Computed properties of Sc3Cu2Li (P4/mmm)

This crystal was modelled from Sc3Cu2Zn (P4/mmm) by replacing Zn by Li.

Our DFT code relaxed the cell in r2SCAN, with our DFT code's soft PAW datasets, plane waves to 500 eV, Gaussian smearing of 0.1 eV. A copy was also relaxed with the hybrid HSE06 (our DFT code), PBEsol (our DFT code) and the machine-learned potential PET-OMAD-S.

Computing times, on virtual CPUs of a shared AMD EPYC server
Method | k-points | One run
r2SCAN (our DFT code) | 12×12×4 | 48 s on 1 CPU
r2SCAN (VASP) | 12×12×4 | not given
PBEsol (our DFT code) | 12×12×4 | 28 s on 1 CPU
r2SCAN+SOC (our DFT code) | 12×12×4 | 61 s on 2 CPUs
HSE06 (our DFT code) | 10×10×3 | 38 s on 4 CPUs
PET-OMAD-S | n/a | under 1 s on 1 CPU
One run is the wall time to compute the 6-atom cell from scratch, at fixed geometry with those k-points, plus any analysis of its bands, orbitals and charges, which differs between methods.

r2SCAN: This metal's shear constants change too much with the k-mesh or smearing to give. HSE06 tends to make a metal's bands too wide and its moments too large, so a GGA is often nearer to measurement. The density of states is a broadened average over interpolated bands, and can be 20% or more from the value at the Fermi level itself.

Property | r2SCAN | HSE06 | PBEsol | PET-OMAD-S
Formation energy (eV/atom) | −0.134 | −0.126 | −0.117 | −0.123
Volume per atom (Å³) | 18.54 | 18.90 | 17.94 | 17.80
Bulk modulus (GPa) | 52 | 53 | 55 | 54
Density of states at E_F (states/eV per atom) | 0.78 | 0.65 | 0.85 | n/a
Shear modulus (GPa) | n/a | 33 | 30 | 29
Debye temperature from elasticity (K) | n/a | 359 | 341 | 335
Highest phonon at Γ (cm⁻¹) | n/a | 363 | 363 | 351

It has no band gap in r2SCAN, and the states at the Fermi level are mainly Sc d. It has none in HSE06 either.

At 0 K, PBEsol finds no imaginary vibration at the zone centre.

data_Sc3Cu2Li
_symmetry_space_group_name_H-M 'P4/mmm'
_symmetry_Int_Tables_number 123
_cell_length_a 3.262
_cell_length_b 3.262
_cell_length_c 10.453
_cell_angle_alpha 90
_cell_angle_beta 90
_cell_angle_gamma 90
loop_
_atom_site_label
_atom_site_fract_x
_atom_site_fract_y
_atom_site_fract_z
Sc1 0 0 0
Sc2 0 0 0.3025
Cu1 0.5 0.5 0.1588
Li1 0.5 0.5 0.5